Relaxed structures: Ti2CuAl3

The amount of Pb in Ti2CuAl3 was varied, by putting it in place of one Al atom (site 2 of 3) in cells of 24 and 12 atoms. In each cell the atoms and the lattice relaxed.

Pb substituting for Al (site 2 of 3) in Ti2CuAl3 (P3m1), 8.33% Pb, relaxed in r2SCAN (VASP):
{"group": "P3m1", "cell": {"a": 5.768, "c": 13.314}, "sites": [["Al", "1c", "2/3", "1/3", 0.2613], ["Al", "1c", "2/3", "1/3", 0.9182], ["Al", "3d", 0.002, 0.501, 0.7466], ["Al", "3d", 0.166, 0.3321, 0.261], ["Al", "3d", 0.1703, 0.3406, 0.9242], ["Cu", "1a", 0, 0, 0.4099], ["Cu", "3d", 0.5018, 0.0036, 0.4083], ["Pb", "1a", 0, 0, 0.7445], ["Ti", "1a", 0, 0, 0.089], ["Ti", "1c", "2/3", "1/3", 0.5734], ["Ti", "3d", 0.1757, 0.3514, 0.5705], ["Ti", "3d", 0.5032, 0.0065, 0.0907]]}

Pb substituting for Al (site 2 of 3) in Ti2CuAl3 (P3m1), 8.33% Pb, relaxed in PBEsol (VASP):
{"group": "P3m1", "cell": {"a": 5.743, "c": 13.271}, "sites": [["Al", "1c", "2/3", "1/3", 0.2614], ["Al", "1c", "2/3", "1/3", 0.9192], ["Al", "3d", 0.001, 0.5005, 0.7451], ["Al", "3d", 0.1661, 0.3322, 0.2609], ["Al", "3d", 0.1701, 0.3403, 0.9254], ["Cu", "1a", 0, 0, 0.4105], ["Cu", "3d", 0.5013, 0.0025, 0.4088], ["Pb", "1a", 0, 0, 0.7437], ["Ti", "1a", 0, 0, 0.0897], ["Ti", "1c", "2/3", "1/3", 0.572], ["Ti", "3d", 0.1759, 0.3517, 0.5697], ["Ti", "3d", 0.5035, 0.0069, 0.0913]]}

Pb substituting for Al (site 2 of 3) in Ti2CuAl3 (P3m1), 16.7% Pb, relaxed in r2SCAN (VASP):
12
Lattice="2.9849 0.0026 0.0842 -1.4902 2.581 0 0.7724 0.4459 26.2722" pbc="T T T"
Ti -0.167 1.638 1.099
Al 1.267 0.745 3.301
Cu -0.278 1.574 5.14
Ti 1.167 0.688 7.184
Pb -0.395 1.506 9.642
Al 2.505 1.46 12.569
Ti 0.95 2.283 14.68
Al 2.382 1.389 16.913
Cu 0.836 2.217 18.756
Ti 2.281 1.331 20.814
Al 0.727 2.154 22.986
Al 2.159 1.26 25.194

Pb substituting for Al (site 2 of 3) in Ti2CuAl3 (P3m1), 16.7% Pb, relaxed in PBEsol (VASP):
12
Lattice="2.9647 0.0006 0.0832 -1.4819 2.5667 0 0.7592 0.4383 26.2207" pbc="T T T"
Ti -0.167 1.628 1.103
Al 1.256 0.739 3.295
Cu -0.28 1.563 5.147
Ti 1.15 0.678 7.178
Pb -0.401 1.493 9.622
Al 2.485 1.448 12.54
Ti 0.942 2.269 14.647
Al 2.364 1.379 16.865
Cu 0.828 2.203 18.717
Ti 2.257 1.317 20.763
Al 0.713 2.137 22.926
Al 2.136 1.247 25.159
